Relaxed structures: AgCu3Co2Sn2

In AgCu3Co2Sn2, every Sn atom was replaced by Sb or Bi. Each began in the structure of AgCu3Co2Sn2, and the atoms and the lattice relaxed within its symmetry.

AgCu3Co2Bi2 (R3m), held on the lattice of AgCu3Co2Sn2, spin-polarized, relaxed in PBEsol (VASP):
{"group": "R3m", "cell": {"a": 4.243, "c": 21.588}, "sites": [["Ag", "3a", 0, 0, 0.6225], ["Bi", "3a", 0, 0, 0.0073], ["Bi", "3a", 0, 0, 0.4967], ["Co", "3a", 0, 0, 0.2398], ["Co", "3a", 0, 0, 0.3754], ["Cu", "3a", 0, 0, 0.1243], ["Cu", "3a", 0, 0, 0.7514], ["Cu", "3a", 0, 0, 0.8826]]}
